Relaxed structures: PbSi5

Biaxial strain was applied to PbSi5 in the (001) plane. Positive strain is tensile. Indices refer to the conventional cell of the ordered crystal (C2/m). On the cubic axes of the simpler crystal in which Si and Pb aren't told apart, (001) is of the type {331}. The atoms and the rest of the lattice relaxed, so that the only stress is the imposed one.

PbSi5 (C2/m), relaxed in LDA (VASP):
{"group": "C2/m", "cell": {"a": 17.525, "b": 3.978, "c": 7.976, "beta": 103.13}, "sites": [["Pb", "4i", 0.2104, 0.5, 0.2289], ["Si", "4i", 0.0373, 0, 0.8923], ["Si", "4i", 0.0393, 0, 0.396], ["Si", "4i", 0.1135, 0.5, 0.9213], ["Si", "4i", 0.1152, 0.5, 0.443], ["Si", "4i", 0.1907, 0.5, 0.7214]]}

PbSi5 (C2/m), -1.2% biaxial strain in the (001) plane, relaxed in r2SCAN (our DFT code):
{"group": "C2/m", "cell": {"a": 17.405, "b": 3.949, "c": 8.054, "beta": 102.98}, "sites": [["Pb", "4i", 0.2096, 0.5, 0.2273], ["Si", "4i", 0.037, 0, 0.8914], ["Si", "4i", 0.0395, 0, 0.3963], ["Si", "4i", 0.1144, 0.5, 0.9212], ["Si", "4i", 0.1165, 0.5, 0.4439], ["Si", "4i", 0.1918, 0.5, 0.7214]]}

PbSi5 (C2/m), -1.2% biaxial strain in the (001) plane, relaxed in PBEsol (our DFT code):
{"group": "C2/m", "cell": {"a": 17.344, "b": 3.941, "c": 8.057, "beta": 103.07}, "sites": [["Pb", "4i", 0.2091, 0.5, 0.227], ["Si", "4i", 0.0366, 0, 0.8913], ["Si", "4i", 0.0391, 0, 0.396], ["Si", "4i", 0.1142, 0.5, 0.921], ["Si", "4i", 0.1163, 0.5, 0.4437], ["Si", "4i", 0.1913, 0.5, 0.7211]]}

PbSi5 (C2/m), -1.2% biaxial strain in the (001) plane, relaxed in LDA (VASP):
{"group": "C2/m", "cell": {"a": 17.315, "b": 3.93, "c": 8.043, "beta": 103.06}, "sites": [["Pb", "4i", 0.2091, 0.5, 0.2268], ["Si", "4i", 0.0364, 0, 0.8912], ["Si", "4i", 0.039, 0, 0.3959], ["Si", "4i", 0.1136, 0.5, 0.9201], ["Si", "4i", 0.1158, 0.5, 0.4439], ["Si", "4i", 0.1905, 0.5, 0.7206]]}

PbSi5 (C2/m), -1.2% biaxial strain in the (001) plane, relaxed in HSE06 (our DFT code):
{"group": "C2/m", "cell": {"a": 17.37, "b": 3.944, "c": 8.04, "beta": 102.98}, "sites": [["Pb", "4i", 0.2096, 0.5, 0.2273], ["Si", "4i", 0.0371, 0, 0.8915], ["Si", "4i", 0.0395, 0, 0.3963], ["Si", "4i", 0.1147, 0.5, 0.9218], ["Si", "4i", 0.1167, 0.5, 0.4436], ["Si", "4i", 0.1922, 0.5, 0.7215]]}

PbSi5 (C2/m), +1.2% biaxial strain in the (001) plane, relaxed in r2SCAN (our DFT code):
{"group": "C2/m", "cell": {"a": 17.827, "b": 4.045, "c": 7.969, "beta": 103.28}, "sites": [["Pb", "4i", 0.2114, 0.5, 0.2304], ["Si", "4i", 0.0379, 0, 0.8928], ["Si", "4i", 0.0398, 0, 0.3966], ["Si", "4i", 0.114, 0.5, 0.9223], ["Si", "4i", 0.1156, 0.5, 0.4428], ["Si", "4i", 0.1918, 0.5, 0.7227]]}

PbSi5 (C2/m), +1.2% biaxial strain in the (001) plane, relaxed in PBEsol (our DFT code):
{"group": "C2/m", "cell": {"a": 17.765, "b": 4.037, "c": 7.945, "beta": 103.3}, "sites": [["Pb", "4i", 0.2115, 0.5, 0.2305], ["Si", "4i", 0.038, 0, 0.8931], ["Si", "4i", 0.0397, 0, 0.3964], ["Si", "4i", 0.1138, 0.5, 0.9227], ["Si", "4i", 0.1153, 0.5, 0.4421], ["Si", "4i", 0.1917, 0.5, 0.7226]]}

PbSi5 (C2/m), +1.2% biaxial strain in the (001) plane, relaxed in LDA (VASP):
{"group": "C2/m", "cell": {"a": 17.736, "b": 4.025, "c": 7.927, "beta": 103.28}, "sites": [["Pb", "4i", 0.2115, 0.5, 0.2306], ["Si", "4i", 0.0378, 0, 0.8931], ["Si", "4i", 0.0395, 0, 0.3962], ["Si", "4i", 0.1133, 0.5, 0.9221], ["Si", "4i", 0.1148, 0.5, 0.4423], ["Si", "4i", 0.1909, 0.5, 0.7222]]}

PbSi5 (C2/m), +1.2% biaxial strain in the (001) plane, relaxed in HSE06 (our DFT code):
{"group": "C2/m", "cell": {"a": 17.792, "b": 4.04, "c": 7.956, "beta": 103.29}, "sites": [["Pb", "4i", 0.2113, 0.5, 0.2303], ["Si", "4i", 0.038, 0, 0.8928], ["Si", "4i", 0.0399, 0, 0.3967], ["Si", "4i", 0.1143, 0.5, 0.9227], ["Si", "4i", 0.1158, 0.5, 0.4425], ["Si", "4i", 0.1924, 0.5, 0.7229]]}

PbSi5 (C2/m), +2.4% biaxial strain in the (001) plane, relaxed in r2SCAN (our DFT code):
{"group": "C2/m", "cell": {"a": 18.039, "b": 4.093, "c": 7.936, "beta": 103.47}, "sites": [["Pb", "4i", 0.2122, 0.5, 0.2316], ["Si", "4i", 0.0383, 0, 0.8934], ["Si", "4i", 0.0399, 0, 0.3968], ["Si", "4i", 0.1138, 0.5, 0.9226], ["Si", "4i", 0.1152, 0.5, 0.4422], ["Si", "4i", 0.1918, 0.5, 0.7233]]}

PbSi5 (C2/m), +2.4% biaxial strain in the (001) plane, relaxed in PBEsol (our DFT code):
{"group": "C2/m", "cell": {"a": 17.976, "b": 4.085, "c": 7.906, "beta": 103.48}, "sites": [["Pb", "4i", 0.2124, 0.5, 0.2319], ["Si", "4i", 0.0384, 0, 0.8937], ["Si", "4i", 0.0398, 0, 0.3966], ["Si", "4i", 0.1136, 0.5, 0.9231], ["Si", "4i", 0.1149, 0.5, 0.4414], ["Si", "4i", 0.1917, 0.5, 0.7232]]}

PbSi5 (C2/m), +2.4% biaxial strain in the (001) plane, relaxed in LDA (VASP):
{"group": "C2/m", "cell": {"a": 17.946, "b": 4.073, "c": 7.887, "beta": 103.47}, "sites": [["Pb", "4i", 0.2124, 0.5, 0.232], ["Si", "4i", 0.0383, 0, 0.8938], ["Si", "4i", 0.0397, 0, 0.3965], ["Si", "4i", 0.1131, 0.5, 0.9225], ["Si", "4i", 0.1144, 0.5, 0.4416], ["Si", "4i", 0.1909, 0.5, 0.723]]}

PbSi5 (C2/m), +2.4% biaxial strain in the (001) plane, relaxed in HSE06 (our DFT code):
{"group": "C2/m", "cell": {"a": 18.003, "b": 4.087, "c": 7.923, "beta": 103.47}, "sites": [["Pb", "4i", 0.2121, 0.5, 0.2315], ["Si", "4i", 0.0384, 0, 0.8934], ["Si", "4i", 0.04, 0, 0.3969], ["Si", "4i", 0.1141, 0.5, 0.923], ["Si", "4i", 0.1155, 0.5, 0.4419], ["Si", "4i", 0.1924, 0.5, 0.7235]]}

PbSi5 (C2/m), +2.4% biaxial strain in the (001) plane, other dimensions held, relaxed in r2SCAN (our DFT code):
{"group": "C2/m", "cell": {"a": 18.039, "b": 4.093, "c": 8.019, "beta": 103.42}, "sites": [["Pb", "4i", 0.2117, 0.5, 0.2309], ["Si", "4i", 0.038, 0, 0.8928], ["Si", "4i", 0.0398, 0, 0.3969], ["Si", "4i", 0.1139, 0.5, 0.922], ["Si", "4i", 0.1155, 0.5, 0.443], ["Si", "4i", 0.1918, 0.5, 0.723]]}

PbSi5 (C2/m), +2.4% biaxial strain in the (001) plane, other dimensions held, relaxed in PBEsol (our DFT code):
{"group": "C2/m", "cell": {"a": 17.976, "b": 4.085, "c": 8.001, "beta": 103.44}, "sites": [["Pb", "4i", 0.2118, 0.5, 0.231], ["Si", "4i", 0.038, 0, 0.893], ["Si", "4i", 0.0397, 0, 0.3967], ["Si", "4i", 0.1138, 0.5, 0.9224], ["Si", "4i", 0.1152, 0.5, 0.4424], ["Si", "4i", 0.1917, 0.5, 0.7229]]}

PbSi5 (C2/m), +2.4% biaxial strain in the (001) plane, other dimensions held, relaxed in LDA (VASP):
{"group": "C2/m", "cell": {"a": 17.946, "b": 4.073, "c": 7.987, "beta": 103.44}, "sites": [["Pb", "4i", 0.2118, 0.5, 0.231], ["Si", "4i", 0.0378, 0, 0.893], ["Si", "4i", 0.0396, 0, 0.3966], ["Si", "4i", 0.1133, 0.5, 0.9217], ["Si", "4i", 0.1148, 0.5, 0.4427], ["Si", "4i", 0.1909, 0.5, 0.7226]]}

PbSi5 (C2/m), +2.4% biaxial strain in the (001) plane, other dimensions held, relaxed in HSE06 (our DFT code):
{"group": "C2/m", "cell": {"a": 18.003, "b": 4.087, "c": 8.005, "beta": 103.43}, "sites": [["Pb", "4i", 0.2116, 0.5, 0.2308], ["Si", "4i", 0.0381, 0, 0.8928], ["Si", "4i", 0.0399, 0, 0.397], ["Si", "4i", 0.1142, 0.5, 0.9225], ["Si", "4i", 0.1158, 0.5, 0.4427], ["Si", "4i", 0.1923, 0.5, 0.7232]]}
